Relaxed structures: DyCu4Al8

In DyCu4Al8, one Cu atom in 8 was replaced by Zn or Pd. All runs used one cell of 26 atoms, in which the atoms and the lattice relaxed.

DyCu4Al8 (C2/m), spin-polarized, relaxed in PBEsol (VASP):
{"group": "C2/m", "cell": {"a": 10.118, "b": 8.714, "c": 5.084, "beta": 120.05}, "sites": [["Al", "4g", 0, 0.3465, 0], ["Al", "4h", 0, 0.2181, 0.5], ["Al", "4i", 0.1537, 0.5, 0.6539], ["Al", "4i", 0.2185, 0, 0.719], ["Cu", "4e", 0.25, 0.25, 0], ["Cu", "4f", 0.25, 0.25, 0.5], ["Dy", "2a", 0, 0, 0]]}

DyCu4Al8 (C2/m), spin-polarized, relaxed in r2SCAN (our DFT code):
{"group": "C2/m", "cell": {"a": 10.123, "b": 8.73, "c": 5.093, "beta": 120.18}, "sites": [["Al", "4g", 0, 0.3478, 0], ["Al", "4h", 0, 0.2193, 0.5], ["Al", "4i", 0.1525, 0.5, 0.6525], ["Al", "4i", 0.2195, 0, 0.7194], ["Cu", "4e", 0.25, 0.25, 0], ["Cu", "4f", 0.25, 0.25, 0.5], ["Dy", "2a", 0, 0, 0]]}

Zn substituting for Cu in DyCu4Al8 (C2/m), 1 in 8, spin-polarized, relaxed in PBEsol (VASP):
26
Lattice="4.391 4.3667 -2.5472 -4.4153 4.3915 2.5484 4.4041 -4.3902 7.6239" pbc="T T T"
Cu 2.201 2.191 -1.274
Dy 0.012 0.013 0.011
Al 4.416 2.466 -0.027
Al 2.451 4.398 -0.028
Zn 2.193 2.184 1.269
Al -1.351 4.348 2.519
Dy 4.373 4.354 2.528
Al 1.934 -0.031 2.567
Al 4.441 1.309 2.557
Al -0.031 1.902 2.566
Al 1.321 4.411 2.569
Cu -2.21 2.196 3.817
Cu 2.185 2.176 3.813
Al 3.044 -0.012 5.096
Al 5.746 -0.01 5.067
Al 4.383 2.451 5.077
Al -0.008 3.029 5.093
Al 2.481 4.364 5.087
Cu 6.573 2.183 6.346
Cu 2.199 -2.195 6.355
Cu -2.198 2.185 6.365
Cu 2.187 2.184 6.356
Al 4.348 -1.332 7.606
Al 1.894 0.004 7.625
Al 4.383 1.34 7.619
Al -0.009 1.917 7.634

Pd substituting for Cu in DyCu4Al8 (C2/m), 1 in 8, spin-polarized, relaxed in PBEsol (VASP):
26
Lattice="4.3673 4.3681 -2.5774 -4.3756 4.3675 2.5623 4.3598 -4.3853 7.6903" pbc="T T T"
Al 4.377 2.451 -0.027
Al 2.464 4.377 -0.025
Cu -2.189 2.192 1.281
Pd 2.18 2.18 1.274
Al 1.896 -0.017 2.574
Al 4.357 1.338 2.563
Al -0.017 1.908 2.575
Al -1.357 4.364 2.556
Al 1.341 4.363 2.555
Cu -2.192 2.179 3.844
Cu 2.173 6.535 3.83
Cu 2.152 2.153 3.905
Dy 0.005 -0.007 5.146
Al 3.02 -0.019 5.126
Al 5.699 -0.007 5.113
Al 4.358 2.448 5.118
Al -0.023 3.017 5.132
Al 2.433 4.358 5.115
Cu 2.176 -2.197 6.408
Cu 2.172 2.171 6.401
Al 4.362 -1.365 7.676
Al 1.911 -0.017 7.686
Al 4.367 1.324 7.67
Al -0.014 1.894 7.684
Dy 4.338 4.348 7.655
Cu 2.192 2.188 8.897
